Co3PtSi8 (Pmmm)

This crystal was built from Co3NiSi8 (Pmmm; itself made from CoSi2 by substitution) by replacing Ni by Pt.

How was it computed?
The geometry is from PBEsol (VASP, 450 eV cutoff) under symmetry constraints. Values from the machine-learned potential PET-OMat-S follow a separate relaxation.

Computing times, on virtual CPUs of a shared server
Method | k-points | One run
PBEsol (VASP) | 8×6×4 | not given
r2SCAN (GPAW) | 8×6×4 | 5.3 min on 8 CPUs
PET-OMat-S | n/a | under 1 s on 1 CPU
One run is the wall time to compute the 12-atom cell from scratch, at fixed geometry with those k-points, plus any analysis of its bands, orbitals and charges, which differs between methods.

The density of states is a broadened average over interpolated bands, and can be 20% or more from the value at the Fermi level itself. The properties listed below are for a state with no moment on Co.

Where are the atoms?
The crystal is orthorhombic (Pmmm). Its primitive cell in fractional coordinates:
a, b, c = 3.798, 5.53, 7.574 Å; α, β, γ = 90°, 90°, 90°
Si 0.5 0.237 0.7345
Si 0.5 0.763 0.7345
Si 0 0.7441 0.5
Si 0 0.2559 0.5
Si 0.5 0.237 0.2655
Si 0.5 0.763 0.2655
Si 0 0.7771 0
Si 0 0.2229 0
Co 0 0 0.7444
Co 0.5 0.5 0.5
Co 0 0 0.2556
Pt 0.5 0.5 0

What does the calculation predict?
Property | PBEsol | PET-OMat-S
Formation energy (eV/atom) | −0.568 | −0.451
Volume per atom (Å³) | 13.26 | 13.66
Bulk modulus (GPa) | n/a | 160
Density of states within 0.4 eV of E_F (states/eV per atom) | 0.29 | n/a

It has no band gap in PBEsol, and the states at the Fermi level are mainly Co d and Si p.

What is known of its stability?
At 0 K, PET-OMat-S finds no imaginary vibration in a supercell of 48 atoms.